GdGaO3 (Pnma)

The starting structure is Materials Project mp-18656.

VASP relaxed the atoms and the lattice in PBE+U, with PBE PAW potentials (O, Ga_d, Gd), a 520 eV cutoff, Gaussian smearing of 0.05 eV, U = 6 eV on Gd f and 4×3×4 k-points along the computed cell's own vectors. The spins are collinear and spin–orbit coupling is left out, so no moment has an orbital part. An atom's moment is the part within a sphere round it, so the atoms' moments needn't add up to the cell's. In a test, a search of spin orders like the one below ended with antiparallel spins for three in four known antiferromagnets, and with parallel ones for seven in eight ferromagnets.

Computing times, on virtual CPUs of a shared server
Method | k-points | Work | Runs | Total CPU time
PBE+U (VASP) | 4×3×4 | 1 cell of 20 atoms, relaxed | 4 | 4.9 h
A total includes any relaxation, mostly from another method's geometry, and further runs for band edges, spin states, other properties or references, whose cells and meshes can differ.

The PBE+U formation energy is against the pure elements, each relaxed by the same method. It includes the fitted corrections of Wang et al. (2021) that the Materials Project uses: −0.687 eV for each O. In a test on known compounds, such values lay typically 0.05 eV per atom from measured enthalpies, and over 0.18 in one case of ten. It doesn't show whether the crystal is stable against other compounds.

The crystal is orthorhombic (Pnma). Its 20-atom cell in POSCAR format:
GdGaO3
1.0
5.6316 0 0
0 7.7104 0
0 0 5.3782
O Ga Gd
12 4 4
Direct
0.3011 0.4472 0.6988
0.1989 0.5528 0.1988
0.8011 0.0528 0.8012
0.6989 0.9472 0.3012
0.6989 0.5528 0.3012
0.8011 0.4472 0.8012
0.1989 0.9472 0.1988
0.3011 0.0528 0.6988
0.4677 0.25 0.1018
0.0323 0.75 0.6018
0.9677 0.25 0.3982
0.5323 0.75 0.8982
0.5 0.5 0
0 0.5 0.5
0 0 0.5
0.5 0 0
0.9364 0.75 0.0169
0.5636 0.25 0.5169
0.4364 0.75 0.4831
0.0636 0.25 0.9831

Spin moments in μB, in the same order of atoms:
PBE+U: −0.02 −0.02 −0.02 −0.02 −0.02 −0.02 −0.02 −0.02 −0.02 −0.02 −0.02 −0.02 0.00 0.00 0.00 0.00 6.84 6.84 6.84 6.84

Property | Method and value
Net spin moment of the 20-atom cell | PBE+U gives 28.00 μB
Formation energy | PBE+U gives −3.062 eV/atom
Volume | PBE+U gives 11.68 Å³ per atom

In PBE+U the state given has parallel spins, and a gap at the computed k-points. Its spins started with sizes of 7 μB on Gd. The crystal was first relaxed from a start with parallel spins, and two other patterns of signs were then tried at that geometry. The first state is the one given. The nearest other had antiparallel spins that cancel, and lay within 1 meV per atom of Gd of it, above or below. So small a difference leaves the true order open. The relaxation kept the symmetry of the atoms and their starting spins. Any distortions of under 0.02 Å were then averaged out.

The measured lattice constant c is 5.322 Å at 295 K (quoted by Senyshyn et al., 2005), while PBE+U gives 5.378 Å. The measured lattice constant a is 5.537 Å at 295 K (quoted by Senyshyn et al., 2005), while PBE+U gives 5.632 Å. The measured lattice constant b is 7.606 Å at 295 K (quoted by Senyshyn et al., 2005), while PBE+U gives 7.710 Å.